Relaxed structures: NaBa4B3N6

One point defect at a time was put into NaBa4B3N6: Na-on-Ba antisite; N interstitial; Ba interstitial. The perfect cell has 28 atoms. Its lattice was held, and the atoms relaxed.

NaBa4B3N6 (Im-3m), relaxed in r2SCAN+D3(BJ)-ATM:
{"group": "Im-3m", "cell": {"a": 7.885}, "sites": [["B", "6b", 0, 0, 0.5], ["Ba", "8c", 0.25, 0.25, 0.25], ["N", "12e", 0, 0, 0.3292], ["Na", "2a", 0, 0, 0]]}

A neutral Na-on-Ba antisite in NaBa4B3N6 (Im-3m), 28-atom cell, relaxed in r2SCAN:
{"group": "R-3m", "cell": {"a": 11.19, "c": 13.705}, "sites": [["B", "18h", 0.0001, 0.5001, 0.2497], ["Ba", "3a", 0, 0, 0], ["Ba", "9d", 0, 0.5, 0.5], ["Ba", "9e", 0, 0.5, 0], ["N", "18h", 0.1098, 0.2196, 0.1405], ["N", "18h", 0.1111, 0.5555, 0.3084], ["Na", "3b", 0, 0, 0.5], ["Na", "6c", 0, 0, 0.2617]]}

A neutral Na-on-Ba antisite in NaBa4B3N6 (Im-3m), 28-atom cell, relaxed in PBEsol:
{"group": "R-3m", "cell": {"a": 11.084, "c": 13.575}, "sites": [["B", "18h", 0.0007, 0.5003, 0.7503], ["Ba", "3a", 0, 0, 0], ["Ba", "9d", 0, 0.5, 0.5], ["Ba", "9e", 0, 0.5, 0], ["N", "18h", 0.1088, 0.2177, 0.1416], ["N", "18h", 0.111, 0.2219, 0.6429], ["Na", "3b", 0, 0, 0.5], ["Na", "6c", 0, 0, 0.2598]]}

A neutral Na-on-Ba antisite in NaBa4B3N6 (Im-3m), 28-atom cell, relaxed in r2SCAN+D3(BJ)-ATM:
{"group": "R-3m", "cell": {"a": 11.151, "c": 13.657}, "sites": [["B", "18h", 0.0003, 0.5001, 0.2495], ["Ba", "3a", 0, 0, 0], ["Ba", "9d", 0, 0.5, 0.5], ["Ba", "9e", 0, 0.5, 0], ["N", "18h", 0.1096, 0.2193, 0.1407], ["N", "18h", 0.1108, 0.2216, 0.6415], ["Na", "3b", 0, 0, 0.5], ["Na", "6c", 0, 0, 0.2616]]}

A neutral N interstitial in NaBa4B3N6 (Im-3m), 28-atom cell, spin-polarized, relaxed in r2SCAN:
29
Lattice="0 -7.9128 0 0 0 7.9128 -7.9128 0 0" pbc="T T T"
N 0 -2.586 0.22
N -3.956 -3.748 1.329
Ba -5.975 -5.721 1.764
Ba -1.938 -5.721 1.764
Ba -5.896 -1.776 2.059
Ba -2.017 -1.776 2.059
N 0 -7.697 2.564
N -3.956 -7.269 2.67
B 0 -7.867 3.901
N -6.564 -3.944 3.896
N -1.349 -3.944 3.896
B 0 -3.94 3.894
B -3.956 -0.191 3.879
N -3.956 -6.614 3.954
Na -3.956 -3.881 3.957
N -3.956 -1.468 4.317
N 0 -0.126 5.237
Ba -5.975 -6.019 5.822
Ba -1.938 -6.019 5.822
Ba -5.945 -2.099 6.026
Ba -1.968 -2.099 6.026
N -3.956 -4.159 6.582
N 0 -5.235 7.676
N -5.307 -7.898 7.776
B -3.956 -7.889 7.784
N -2.606 -7.898 7.776
B -3.956 -3.945 7.909
B 0 -3.905 7.901
Na 0 -0.02 7.873

A neutral N interstitial in NaBa4B3N6 (Im-3m), 28-atom cell, spin-polarized, relaxed in PBEsol:
29
Lattice="0 -7.8374 0 0 0 7.8374 -7.8374 0 0" pbc="T T T"
N 0 -2.554 0.25
N -3.919 -3.687 1.328
Ba -5.918 -5.655 1.735
Ba -1.919 -5.655 1.735
Ba -5.841 -1.748 2.056
Ba -1.997 -1.748 2.056
N 0 -7.6 2.531
N -3.919 -7.196 2.607
B -3.919 -0.175 3.84
B 0 -7.796 3.869
N -3.919 -6.519 3.877
N -6.483 -3.903 3.862
Na -3.919 -3.854 3.915
N -1.354 -3.903 3.862
B 0 -3.9 3.86
N -3.919 -1.448 4.308
N 0 -0.155 5.208
Ba -5.915 -5.98 5.748
Ba -1.922 -5.98 5.748
Ba -5.889 -2.096 5.984
Ba -1.949 -2.096 5.984
N -3.919 -4.147 6.503
N 0 -5.205 7.574
N -5.275 -7.824 7.708
B -3.919 -7.814 7.72
N -2.563 -7.824 7.708
B -3.919 -3.909 7.831
B 0 -3.873 7.826
Na 0 -0.015 7.8

A neutral N interstitial in NaBa4B3N6 (Im-3m), 28-atom cell, spin-polarized, relaxed in r2SCAN+D3(BJ)-ATM:
29
Lattice="0 -7.8851 0 0 0 7.8851 -7.8851 0 0" pbc="T T T"
N 0 -2.576 0.233
N -3.943 -3.726 1.326
Ba -5.955 -5.696 1.751
Ba -1.931 -5.696 1.751
Ba -5.875 -1.765 2.059
Ba -2.01 -1.765 2.059
N 0 -7.66 2.554
N -3.943 -7.246 2.652
B 0 -7.841 3.888
N -3.943 -6.58 3.93
N -6.537 -3.929 3.882
Na -3.943 -3.87 3.942
N -1.348 -3.929 3.882
B 0 -3.925 3.88
B -3.943 -0.184 3.868
N -3.943 -1.458 4.313
N 0 -0.139 5.222
Ba -5.954 -6.006 5.793
Ba -1.931 -6.006 5.793
Ba -5.926 -2.1 6.013
Ba -1.959 -2.1 6.013
N -3.943 -4.154 6.556
N 0 -5.219 7.638
N -5.292 -7.87 7.75
N -2.593 -7.87 7.75
B -3.943 -7.862 7.757
Na 0 -0.02 7.846
B -3.943 -3.931 7.881
B 0 -3.891 7.874

A neutral Ba interstitial in NaBa4B3N6 (Im-3m), 28-atom cell, relaxed in r2SCAN:
29
Lattice="0 -7.9128 0 0 0 7.9128 -7.9128 0 0" pbc="T T T"
N 0 -5.26 0.03
B 0 -3.92 0.011
N 0 -2.58 0.021
B -3.956 -3.918 0.078
N -3.956 -3.922 1.429
Ba -3.956 -7.877 1.973
Ba -6.088 -5.748 1.979
Ba -1.825 -5.748 1.979
Ba -6.087 -2.094 1.966
Ba -1.826 -2.094 1.966
N 0 -7.88 2.517
B 0 -7.874 3.869
N -6.573 -3.915 3.92
N -1.34 -3.915 3.92
B 0 -3.915 3.934
Na -3.956 -3.917 3.999
N -3.956 -6.542 4.307
N -3.956 -1.284 4.312
B -3.956 -7.869 4.551
N 0 -7.868 5.215
Ba -5.992 -5.832 5.933
Ba -1.921 -5.832 5.933
Ba -5.994 -1.994 5.925
Ba -1.919 -1.994 5.925
N -3.956 -3.914 6.644
B -3.956 -7.872 7.307
N -5.283 -7.872 7.549
N -2.629 -7.872 7.549
Na 0 -7.871 7.855

A neutral Ba interstitial in NaBa4B3N6 (Im-3m), 28-atom cell, relaxed in PBEsol:
29
Lattice="0 -7.8374 0 0 0 7.8374 -7.8374 0 0" pbc="T T T"
N 0 -5.228 0.014
B 0 -3.882 0
N 0 -2.535 0.005
B -3.919 -3.879 0.077
N -3.919 -3.884 1.436
Ba -6.046 -2.091 1.949
Ba -1.791 -2.091 1.949
Ba -3.919 -7.8 1.955
Ba -6.046 -5.674 1.959
Ba -1.792 -5.674 1.959
N 0 -7.804 2.471
B 0 -7.797 3.83
N -6.491 -3.879 3.898
N -1.346 -3.879 3.898
B 0 -3.879 3.907
Na -3.919 -3.878 3.967
N -3.919 -6.466 4.232
N -3.919 -1.289 4.232
B -3.919 -7.796 4.52
N 0 -7.79 5.18
Ba -5.928 -5.784 5.877
Ba -1.91 -5.784 5.877
Ba -5.931 -1.968 5.868
Ba -1.907 -1.968 5.868
N -3.919 -3.875 6.564
B -3.919 -7.8 7.226
N -5.249 -7.8 7.514
N -2.588 -7.8 7.514
Na 0 -7.797 7.779

A neutral Ba interstitial in NaBa4B3N6 (Im-3m), 28-atom cell, relaxed in r2SCAN+D3(BJ)-ATM:
29
Lattice="0 -7.8851 0 0 0 7.8851 -7.8851 0 0" pbc="T T T"
N 0 -5.245 0.029
B 0 -3.905 0.012
N 0 -2.566 0.02
B -3.943 -3.905 0.078
N -3.943 -3.911 1.428
Ba -3.943 -7.85 1.965
Ba -6.067 -5.727 1.972
Ba -1.819 -5.727 1.972
Ba -6.065 -2.087 1.96
Ba -1.82 -2.087 1.96
N 0 -7.852 2.504
B 0 -7.846 3.854
N -6.546 -3.902 3.907
N -1.339 -3.902 3.907
B 0 -3.901 3.921
Na -3.943 -3.903 3.987
N -3.943 -6.517 4.291
N -3.943 -1.284 4.294
B -3.943 -7.842 4.539
N 0 -7.84 5.2
Ba -5.974 -5.809 5.912
Ba -1.911 -5.809 5.912
Ba -5.975 -1.989 5.905
Ba -1.91 -1.989 5.905
N -3.943 -3.9 6.618
B -3.943 -7.844 7.276
N -5.268 -7.844 7.524
N -2.617 -7.844 7.524
Na 0 -7.844 7.826
